Relaxed structures: Cu2O

One point defect at a time was put into Cu2O: Cu vacancy; O interstitial; H interstitial. The perfect cell has 24 atoms. Its lattice was held, and the atoms relaxed.

A neutral O interstitial in Cu2O (Pn-3m), 24-atom cell, relaxed in PBEsol (VASP):
25
Lattice="7.3302 0 0 -2.4434 -3.4555 5.9851 -2.4434 -3.4555 -5.9851" pbc="T T T"
Cu 5.498 -2.48 -4.29
Cu 3.258 -3.726 -3.18
O 2.44 -2.034 -3.182
O 0.22 -5.104 -3.115
Cu 0.611 -1.828 -3.019
O -1.211 -1.726 -2.729
Cu 3.006 -1.049 -1.729
Cu 0.543 -4.243 -1.512
Cu -4.19 -6.017 -1.443
Cu 5.264 -2.677 -1.375
Cu 0.534 -6.594 -0.202
Cu -2.033 -5.254 -0.123
Cu 2.761 -3.391 0.024
O 0.922 -3.257 0.004
O 2.388 -6.53 0.099
O 4.579 -3.61 0.095
Cu 0.398 -1.46 0.182
O 5.519 -1.288 0.762
Cu 3.036 -0.868 1.221
Cu 0.464 -4.371 1.406
Cu -1.874 -2.95 1.626
Cu 0.826 -1.763 2.925
Cu 3.14 -3.425 3.045
O -0.98 -2.043 3.007
O 1.124 -3.445 5.642

A neutral H interstitial in Cu2O (Pn-3m), 24-atom cell, spin-polarized, relaxed in PBEsol (VASP):
25
Lattice="7.3302 0 0 -2.4434 -3.4555 5.9851 -2.4434 -3.4555 -5.9851" pbc="T T T"
Cu 5.491 -2.554 -4.422
O 2.398 -1.85 -3.089
Cu 3.097 -3.545 -2.996
Cu 0.57 -1.75 -3.012
O 6.072 -1.734 -2.889
Cu 2.983 -0.932 -1.614
Cu -4.225 -6.029 -1.465
Cu 0.571 -4.325 -1.526
Cu 5.371 -2.662 -1.468
Cu 0.57 -6.808 -0.092
Cu -1.964 -5.23 -0.08
O 2.434 -6.798 0.034
Cu 2.902 -3.466 -0.019
O 4.727 -3.535 0.024
O 1.07 -3.403 -0.024
Cu 0.58 -1.634 0.011
H 5.457 -1.31 0.723
Cu 0.499 -4.359 1.428
Cu 3.002 -0.857 1.359
Cu -1.873 -2.723 1.539
O 2.513 -1.71 2.909
Cu 3.081 -3.446 3.009
O -1.144 -1.817 3
Cu 0.681 -1.743 2.965
O 1.15 -3.457 5.82
